Relaxed structures: HfZrW4

In HfZrW4, every W atom was replaced by Nb or Mo. Each began in the structure of HfZrW4, and the atoms and the lattice relaxed within its symmetry.

HfZrW4 (F-43m), relaxed in PBEsol (VASP):
{"group": "F-43m", "cell": {"a": 7.563}, "sites": [["Hf", "4d", 0.25, 0.25, 0.75], ["W", "16e", 0.125, 0.125, 0.375], ["Zr", "4a", 0, 0, 0]]}

HfZrNb4 (F-43m), held on the lattice of HfZrW4, relaxed in PBEsol (VASP):
{"group": "F-43m", "cell": {"a": 7.563}, "sites": [["Hf", "4d", 0.25, 0.25, 0.75], ["Nb", "16e", 0.125, 0.125, 0.375], ["Zr", "4a", 0, 0, 0]]}
